Relaxed structures: MgSiN2

Biaxial strain was applied to MgSiN2 in the (010) plane. Positive strain is tensile. The atoms and the rest of the lattice relaxed, so that the only stress is the imposed one.

MgSiN2 (Pna21), -1% biaxial strain in the (010) plane, relaxed in PBEsol:
{"group": "Pna2_1", "cell": {"a": 5.223, "b": 6.53, "c": 4.944}, "sites": [["Mg", "4a", 0.0812, 0.6229, 0.9863], ["N", "4a", 0.0471, 0.0953, 0.3494], ["N", "4a", 0.1062, 0.6557, 0.4106], ["Si", "4a", 0.0704, 0.1255, 0.9996]]}

MgSiN2 (Pna21), +2% biaxial strain in the (010) plane, other dimensions held, relaxed in PBEsol:
{"group": "Pna2_1", "cell": {"a": 5.382, "b": 6.472, "c": 5.094}, "sites": [["Mg", "4a", 0.0877, 0.6227, 0.9896], ["N", "4a", 0.0486, 0.095, 0.3445], ["N", "4a", 0.1128, 0.6561, 0.4115], ["Si", "4a", 0.0692, 0.1254, 0.0004]]}
